Relaxed structures: Fe6Co5Pt

In Fe6Co5Pt, one Fe atom in 18 (next to 8 Co and 6 Fe) was replaced by Al, Ni or Ru. All runs used one cell of 36 atoms, in which the atoms and the lattice relaxed.

Fe6Co5Pt (P-3m1), spin-polarized, relaxed in r2SCAN:
{"group": "P-3m1", "cell": {"a": 4.073, "c": 9.98}, "sites": [["Co", "1b", 0, 0, 0.5], ["Co", "2d", "1/3", "2/3", 0.1679], ["Co", "2d", "1/3", "2/3", 0.6633], ["Fe", "2c", 0, 0, 0.2597], ["Fe", "2d", "1/3", "2/3", 0.4171], ["Fe", "2d", "1/3", "2/3", 0.9032], ["Pt", "1a", 0, 0, 0]]}

Fe6Co5Pt (P-3m1), spin-polarized, relaxed in PBEsol:
{"group": "P-3m1", "cell": {"a": 4.013, "c": 9.886}, "sites": [["Co", "1b", 0, 0, 0.5], ["Co", "2d", "1/3", "2/3", 0.3381], ["Co", "2d", "1/3", "2/3", 0.8335], ["Fe", "2c", 0, 0, 0.2596], ["Fe", "2d", "1/3", "2/3", 0.1001], ["Fe", "2d", "1/3", "2/3", 0.584], ["Pt", "1a", 0, 0, 0]]}

Al substituting for Fe (next to 8 Co and 6 Fe) in Fe6Co5Pt (P-3m1), 1 in 18, spin-polarized, relaxed in r2SCAN:
{"group": "P31m", "cell": {"a": 7.064, "c": 9.977}, "sites": [["Al", "1a", 0, 0, 0.5828], ["Co", "1a", 0, 0, 0.3331], ["Co", "1a", 0, 0, 0.8358], ["Co", "2b", "1/3", "2/3", 0.3367], ["Co", "2b", "1/3", "2/3", 0.8323], ["Co", "3c", 0, 0.3372, 0.4992], ["Co", "3c", 0, 0.6628, 0.6645], ["Co", "3c", 0, 0.6667, 0.1677], ["Fe", "1a", 0, 0, 0.0955], ["Fe", "2b", "1/3", "2/3", 0.097], ["Fe", "2b", "1/3", "2/3", 0.5829], ["Fe", "3c", 0, 0.3319, 0.7398], ["Fe", "3c", 0, 0.3337, 0.2592], ["Fe", "3c", 0, 0.6668, 0.9041], ["Fe", "3c", 0, 0.6679, 0.4175], ["Pt", "3c", 0, 0.3343, 0.9998]]}

Al substituting for Fe (next to 8 Co and 6 Fe) in Fe6Co5Pt (P-3m1), 1 in 18, spin-polarized, relaxed in PBEsol:
{"group": "P31m", "cell": {"a": 6.954, "c": 9.885}, "sites": [["Al", "1a", 0, 0, 0.4159], ["Co", "1a", 0, 0, 0.1636], ["Co", "1a", 0, 0, 0.6647], ["Co", "2b", "1/3", "2/3", 0.1661], ["Co", "2b", "1/3", "2/3", 0.662], ["Co", "3c", 0, 0.333, 0.8338], ["Co", "3c", 0, 0.3367, 0.3372], ["Co", "3c", 0, 0.6637, 0.5005], ["Fe", "1a", 0, 0, 0.9018], ["Fe", "2b", "1/3", "2/3", 0.4162], ["Fe", "2b", "1/3", "2/3", 0.8997], ["Fe", "3c", 0, 0.3327, 0.0995], ["Fe", "3c", 0, 0.3333, 0.5839], ["Fe", "3c", 0, 0.6665, 0.7409], ["Fe", "3c", 0, 0.6668, 0.2596], ["Pt", "3c", 0, 0.6655, 0]]}

Al substituting for Fe (next to 8 Co and 6 Fe) in Fe6Co5Pt (P-3m1), 1 in 18, spin-polarized, relaxed in HSE06:
{"group": "P31m", "cell": {"a": 7.13, "c": 10.162}, "sites": [["Al", "1a", 0, 0, 0.5821], ["Co", "1a", 0, 0, 0.3325], ["Co", "1a", 0, 0, 0.8353], ["Co", "2b", "1/3", "2/3", 0.3358], ["Co", "2b", "1/3", "2/3", 0.8323], ["Co", "3c", 0, 0.3374, 0.499], ["Co", "3c", 0, 0.6632, 0.6653], ["Co", "3c", 0, 0.6666, 0.1678], ["Fe", "1a", 0, 0, 0.0947], ["Fe", "2b", "1/3", "2/3", 0.095], ["Fe", "2b", "1/3", "2/3", 0.5824], ["Fe", "3c", 0, 0.3321, 0.7394], ["Fe", "3c", 0, 0.3337, 0.2597], ["Fe", "3c", 0, 0.6664, 0.9051], ["Fe", "3c", 0, 0.6683, 0.4182], ["Pt", "3c", 0, 0.3335, 0.0002]]}

Al substituting for Fe (next to 8 Co and 6 Fe) in Fe6Co5Pt (P-3m1), 1 in 18, spin-polarized, relaxed in HISS:
{"group": "P31m", "cell": {"a": 7.134, "c": 10.168}, "sites": [["Al", "1a", 0, 0, 0.4183], ["Co", "1a", 0, 0, 0.1653], ["Co", "1a", 0, 0, 0.6672], ["Co", "2b", "1/3", "2/3", 0.1678], ["Co", "2b", "1/3", "2/3", 0.664], ["Co", "3c", 0, 0.3335, 0.832], ["Co", "3c", 0, 0.3366, 0.3351], ["Co", "3c", 0, 0.6626, 0.501], ["Fe", "1a", 0, 0, 0.9058], ["Fe", "2b", "1/3", "2/3", 0.4175], ["Fe", "2b", "1/3", "2/3", 0.9055], ["Fe", "3c", 0, 0.332, 0.5816], ["Fe", "3c", 0, 0.3336, 0.0948], ["Fe", "3c", 0, 0.6665, 0.7406], ["Fe", "3c", 0, 0.6678, 0.2599], ["Pt", "3c", 0, 0.6663, 0.9996]]}

Ni substituting for Fe (next to 8 Co and 6 Fe) in Fe6Co5Pt (P-3m1), 1 in 18, spin-polarized, relaxed in r2SCAN:
{"group": "P31m", "cell": {"a": 7.044, "c": 9.975}, "sites": [["Co", "1a", 0, 0, 0.1641], ["Co", "1a", 0, 0, 0.6655], ["Co", "2b", "1/3", "2/3", 0.1681], ["Co", "2b", "1/3", "2/3", 0.6635], ["Co", "3c", 0, 0.3337, 0.8316], ["Co", "3c", 0, 0.3376, 0.3359], ["Co", "3c", 0, 0.6632, 0.5012], ["Fe", "1a", 0, 0, 0.9018], ["Fe", "2b", "1/3", "2/3", 0.4175], ["Fe", "2b", "1/3", "2/3", 0.9035], ["Fe", "3c", 0, 0.3293, 0.5809], ["Fe", "3c", 0, 0.3337, 0.0972], ["Fe", "3c", 0, 0.6661, 0.7401], ["Fe", "3c", 0, 0.6716, 0.262], ["Ni", "1a", 0, 0, 0.4158], ["Pt", "3c", 0, 0.6671, 0.0002]]}

Ni substituting for Fe (next to 8 Co and 6 Fe) in Fe6Co5Pt (P-3m1), 1 in 18, spin-polarized, relaxed in PBEsol:
{"group": "P31m", "cell": {"a": 6.946, "c": 9.875}, "sites": [["Co", "1a", 0, 0, 0.1559], ["Co", "1a", 0, 0, 0.6599], ["Co", "2b", "1/3", "2/3", 0.1693], ["Co", "2b", "1/3", "2/3", 0.6632], ["Co", "3c", 0, 0.3356, 0.5016], ["Co", "3c", 0, 0.6577, 0.3379], ["Co", "3c", 0, 0.665, 0.833], ["Fe", "1a", 0, 0, 0.8947], ["Fe", "2b", "1/3", "2/3", 0.4182], ["Fe", "2b", "1/3", "2/3", 0.9023], ["Fe", "3c", 0, 0.3226, 0.262], ["Fe", "3c", 0, 0.3325, 0.7412], ["Fe", "3c", 0, 0.6645, 0.1005], ["Fe", "3c", 0, 0.6691, 0.5821], ["Ni", "1a", 0, 0, 0.4068], ["Pt", "3c", 0, 0.3314, 0.0007]]}

Ni substituting for Fe (next to 8 Co and 6 Fe) in Fe6Co5Pt (P-3m1), 1 in 18, spin-polarized, relaxed in HSE06:
{"group": "P31m", "cell": {"a": 7.133, "c": 10.132}, "sites": [["Co", "1a", 0, 0, 0.3331], ["Co", "1a", 0, 0, 0.8367], ["Co", "2b", "1/3", "2/3", 0.336], ["Co", "2b", "1/3", "2/3", 0.8323], ["Co", "3c", 0, 0.3337, 0.1682], ["Co", "3c", 0, 0.3368, 0.6649], ["Co", "3c", 0, 0.6632, 0.4987], ["Fe", "1a", 0, 0, 0.0955], ["Fe", "2b", "1/3", "2/3", 0.0948], ["Fe", "2b", "1/3", "2/3", 0.5829], ["Fe", "3c", 0, 0.3299, 0.4189], ["Fe", "3c", 0, 0.3342, 0.9045], ["Fe", "3c", 0, 0.666, 0.2601], ["Fe", "3c", 0, 0.6712, 0.7382], ["Ni", "1a", 0, 0, 0.5829], ["Pt", "3c", 0, 0.6664, 0.9997]]}

Ni substituting for Fe (next to 8 Co and 6 Fe) in Fe6Co5Pt (P-3m1), 1 in 18, spin-polarized, relaxed in HISS:
{"group": "P31m", "cell": {"a": 7.118, "c": 10.155}, "sites": [["Co", "1a", 0, 0, 0.1619], ["Co", "1a", 0, 0, 0.6689], ["Co", "2b", "1/3", "2/3", 0.1675], ["Co", "2b", "1/3", "2/3", 0.6645], ["Co", "3c", 0, 0.3336, 0.8319], ["Co", "3c", 0, 0.3395, 0.3343], ["Co", "3c", 0, 0.6604, 0.5024], ["Fe", "1a", 0, 0, 0.9056], ["Fe", "2b", "1/3", "2/3", 0.4174], ["Fe", "2b", "1/3", "2/3", 0.9055], ["Fe", "3c", 0, 0.3303, 0.5796], ["Fe", "3c", 0, 0.3338, 0.0958], ["Fe", "3c", 0, 0.6666, 0.7399], ["Fe", "3c", 0, 0.6702, 0.2622], ["Ni", "1a", 0, 0, 0.4165], ["Pt", "3c", 0, 0.6666, 0.9994]]}

Ru substituting for Fe (next to 8 Co and 6 Fe) in Fe6Co5Pt (P-3m1), 1 in 18, spin-polarized, relaxed in r2SCAN:
{"group": "P31m", "cell": {"a": 7.067, "c": 10.012}, "sites": [["Co", "1a", 0, 0, 0.1629], ["Co", "1a", 0, 0, 0.6673], ["Co", "2b", "1/3", "2/3", 0.1679], ["Co", "2b", "1/3", "2/3", 0.6641], ["Co", "3c", 0, 0.3336, 0.832], ["Co", "3c", 0, 0.3386, 0.3349], ["Co", "3c", 0, 0.6618, 0.5018], ["Fe", "1a", 0, 0, 0.9036], ["Fe", "2b", "1/3", "2/3", 0.417], ["Fe", "2b", "1/3", "2/3", 0.9038], ["Fe", "3c", 0, 0.3318, 0.5831], ["Fe", "3c", 0, 0.3351, 0.0963], ["Fe", "3c", 0, 0.6656, 0.7406], ["Fe", "3c", 0, 0.6684, 0.2594], ["Pt", "3c", 0, 0.6676, 0.9996], ["Ru", "1a", 0, 0, 0.4171]]}

Ru substituting for Fe (next to 8 Co and 6 Fe) in Fe6Co5Pt (P-3m1), 1 in 18, spin-polarized, relaxed in PBEsol:
{"group": "P31m", "cell": {"a": 6.963, "c": 9.898}, "sites": [["Co", "1a", 0, 0, 0.3421], ["Co", "1a", 0, 0, 0.8592], ["Co", "2b", "1/3", "2/3", 0.3352], ["Co", "2b", "1/3", "2/3", 0.8294], ["Co", "3c", 0, 0.3355, 0.1665], ["Co", "3c", 0, 0.3523, 0.6595], ["Co", "3c", 0, 0.6641, 0.4973], ["Fe", "1a", 0, 0, 0.1093], ["Fe", "2b", "1/3", "2/3", 0.0953], ["Fe", "2b", "1/3", "2/3", 0.5811], ["Fe", "3c", 0, 0.332, 0.4154], ["Fe", "3c", 0, 0.3375, 0.8968], ["Fe", "3c", 0, 0.6668, 0.2585], ["Fe", "3c", 0, 0.6857, 0.741], ["Pt", "3c", 0, 0.6698, 0.0005], ["Ru", "1a", 0, 0, 0.6006]]}
